Monoclinic BaLaAuTe3 from first principles

This crystal was modelled from BaScAuTe3 (P21/m) by replacing Sc by La.

PBEsol: plane-wave DFT (our DFT code), gave the structure
HSE06: hybrid DFT (VASP), at the PBEsol geometry
PET-OMAD-S: machine-learned potential, relaxed for itself

Computing times, on virtual CPUs of a shared AMD EPYC server
Method | k-points | One run
PBEsol (our DFT code) | 3×6×3 | 52 s on 1 CPU
r2SCAN (VASP) | 3×6×3 | not given
B1WC (VASP) | 2×3×2 | not given
HSE06 (VASP) | 2×3×2 | not given
PET-OMAD-S | n/a | under 1 s on 1 CPU
One run is the wall time to compute the 12-atom cell from scratch, at fixed geometry with those k-points, plus any analysis of its bands, orbitals and charges, which differs between methods.

Spin-orbit coupling is left out of the properties listed below, though the crystal holds Te. A review of the runs doubts the band gap, harmonic-mean electron mass, harmonic-mean hole mass, volume per atom and formation energy from r2SCAN (VASP) and PET-OMAD-S, as this method may have relaxed the cell to another structure than the given one.

The crystal is monoclinic (P21/m). Its primitive cell in fractional coordinates:
a, b, c = 9.312, 4.513, 9.993 Å; α, β, γ = 90°, 103.8°, 90°
La 0.6802 0.75 0.1653
La 0.3198 0.25 0.8347
Te 0.0908 0.75 0.8697
Te 0.9092 0.25 0.1303
Te 0.5622 0.75 0.8332
Te 0.4378 0.25 0.1668
Te 0.7671 0.75 0.4859
Te 0.2329 0.25 0.5141
Ba 0.1904 0.75 0.2484
Ba 0.8096 0.25 0.7516
Au 0.0906 0.75 0.5914
Au 0.9094 0.25 0.4086

La has 6 Te at 3.11 to 3.24 Å.

Property | Method and value
Band gap (eV) | PBEsol gives 0.41, HSE06 gives 0.98
Formation energy (eV/atom) | PBEsol gives −1.272, PET-OMAD-S gives −1.198
Volume per atom (Å³) | PBEsol gives 33.99, PET-OMAD-S gives 34.61
Bulk modulus (GPa) | PET-OMAD-S gives 33
Harmonic-mean electron mass (m_e) | PBEsol gives 0.411
Harmonic-mean hole mass (m_e) | PBEsol gives 0.50

In PBEsol the gap is indirect; the valence edge is mainly Te p and Au d; the conduction edge is mainly La d and Ba d. PBEsol in the program GPAW has no result, as it didn't converge within the allowed steps. LDA in the program GPAW has no result, as it didn't converge within the allowed steps.

At 0 K, PBEsol finds a vibration that is very soft or unstable.